Relaxed structures: Hg

A uniaxial stress strained pure Hg along [0001]. Positive strain is tensile. The atoms and the rest of the lattice relaxed, so that the only stress is the imposed one.

Hg (P6/mmm), unstable to distortion according to a learned potential, relaxed in r2SCAN (VASP):
{"group": "P6/mmm", "cell": {"a": 5.446, "c": 3.203}, "sites": [["Hg", "1a", 0, 0, 0], ["Hg", "2d", "1/3", "2/3", 0.5]]}

Hg (P6/mmm), unstable to distortion according to a learned potential, relaxed in PBE (Quantum ESPRESSO):
{"group": "P6/mmm", "cell": {"a": 5.584, "c": 3.287}, "sites": [["Hg", "1a", 0, 0, 0], ["Hg", "2d", "1/3", "2/3", 0.5]]}

Hg (P6/mmm), unstable to distortion according to a learned potential, relaxed in PBE+D3 (CP2K):
{"group": "P6/mmm", "cell": {"a": 5.555, "c": 3.19}, "sites": [["Hg", "1a", 0, 0, 0], ["Hg", "2d", "1/3", "2/3", 0.5]]}

Hg (P6/mmm), -1.6% uniaxial strain along [0001], relaxed in r2SCAN (VASP):
{"group": "P6/mmm", "cell": {"a": 5.464, "c": 3.152}, "sites": [["Hg", "1a", 0, 0, 0], ["Hg", "2d", "1/3", "2/3", 0.5]]}

Hg (P6/mmm), -1.6% uniaxial strain along [0001], relaxed in PBE (Quantum ESPRESSO):
{"group": "P6/mmm", "cell": {"a": 5.594, "c": 3.235}, "sites": [["Hg", "1a", 0, 0, 0], ["Hg", "2d", "1/3", "2/3", 0.5]]}

Hg (P6/mmm), -1.6% uniaxial strain along [0001], relaxed in PBE+D3 (CP2K):
{"group": "P6/mmm", "cell": {"a": 5.567, "c": 3.14}, "sites": [["Hg", "1a", 0, 0, 0], ["Hg", "2d", "1/3", "2/3", 0.5]]}

Hg (P6/mmm), -0.8% uniaxial strain along [0001], relaxed in r2SCAN (VASP):
{"group": "P6/mmm", "cell": {"a": 5.457, "c": 3.177}, "sites": [["Hg", "1a", 0, 0, 0], ["Hg", "2d", "1/3", "2/3", 0.5]]}

Hg (P6/mmm), -0.8% uniaxial strain along [0001], relaxed in PBE (Quantum ESPRESSO):
{"group": "P6/mmm", "cell": {"a": 5.592, "c": 3.261}, "sites": [["Hg", "1a", 0, 0, 0], ["Hg", "2d", "1/3", "2/3", 0.5]]}

Hg (P6/mmm), -0.8% uniaxial strain along [0001], relaxed in PBE+D3 (CP2K):
{"group": "P6/mmm", "cell": {"a": 5.561, "c": 3.165}, "sites": [["Hg", "1a", 0, 0, 0], ["Hg", "2d", "1/3", "2/3", 0.5]]}

Hg (P6/mmm), +0.8% uniaxial strain along [0001], relaxed in r2SCAN (VASP):
{"group": "P6/mmm", "cell": {"a": 5.436, "c": 3.229}, "sites": [["Hg", "1a", 0, 0, 0], ["Hg", "2d", "1/3", "2/3", 0.5]]}

Hg (P6/mmm), +0.8% uniaxial strain along [0001], relaxed in PBE (Quantum ESPRESSO):
{"group": "P6/mmm", "cell": {"a": 5.575, "c": 3.314}, "sites": [["Hg", "1a", 0, 0, 0], ["Hg", "2d", "1/3", "2/3", 0.5]]}

Hg (P6/mmm), +0.8% uniaxial strain along [0001], relaxed in PBE+D3 (CP2K):
{"group": "P6/mmm", "cell": {"a": 5.549, "c": 3.216}, "sites": [["Hg", "1a", 0, 0, 0], ["Hg", "2d", "1/3", "2/3", 0.5]]}

Hg (P6/mmm), +1.6% uniaxial strain along [0001], relaxed in r2SCAN (VASP):
{"group": "P6/mmm", "cell": {"a": 5.428, "c": 3.254}, "sites": [["Hg", "1a", 0, 0, 0], ["Hg", "2d", "1/3", "2/3", 0.5]]}

Hg (P6/mmm), +1.6% uniaxial strain along [0001], relaxed in PBE (Quantum ESPRESSO):
{"group": "P6/mmm", "cell": {"a": 5.574, "c": 3.34}, "sites": [["Hg", "1a", 0, 0, 0], ["Hg", "2d", "1/3", "2/3", 0.5]]}

Hg (P6/mmm), +1.6% uniaxial strain along [0001], relaxed in PBE+D3 (CP2K):
{"group": "P6/mmm", "cell": {"a": 5.543, "c": 3.242}, "sites": [["Hg", "1a", 0, 0, 0], ["Hg", "2d", "1/3", "2/3", 0.5]]}

Hg (P6/mmm), +1.6% uniaxial strain along [0001], other dimensions held, relaxed in r2SCAN (VASP):
{"group": "P6/mmm", "cell": {"a": 5.446, "c": 3.254}, "sites": [["Hg", "1a", 0, 0, 0], ["Hg", "2d", "1/3", "2/3", 0.5]]}

Hg (P6/mmm), +1.6% uniaxial strain along [0001], other dimensions held, relaxed in PBE (Quantum ESPRESSO):
{"group": "P6/mmm", "cell": {"a": 5.584, "c": 3.34}, "sites": [["Hg", "1a", 0, 0, 0], ["Hg", "2d", "1/3", "2/3", 0.5]]}

Hg (P6/mmm), +1.6% uniaxial strain along [0001], other dimensions held, relaxed in PBE+D3 (CP2K):
{"group": "P6/mmm", "cell": {"a": 5.555, "c": 3.242}, "sites": [["Hg", "1a", 0, 0, 0], ["Hg", "2d", "1/3", "2/3", 0.5]]}
